Relaxed structures: Ru

One point defect at a time was put into pure Ru: Ru vacancy; H interstitial. The perfect cell has 36 atoms. Its lattice was held, and the atoms relaxed.

A neutral H interstitial in Ru (P63/mmc), 36-atom cell, relaxed in PBE (VASP):
{"group": "P-3m1", "cell": {"a": 8.167, "c": 8.575}, "sites": [["H", "1a", 0, 0, 0], ["Ru", "6i", 0.1112, 0.5556, 0.3752], ["Ru", "6i", 0.1113, 0.5556, 0.8751], ["Ru", "6i", 0.1115, 0.223, 0.3755], ["Ru", "6i", 0.1132, 0.2264, 0.8724], ["Ru", "6i", 0.2225, 0.4449, 0.6245], ["Ru", "6i", 0.2227, 0.4455, 0.1253]]}
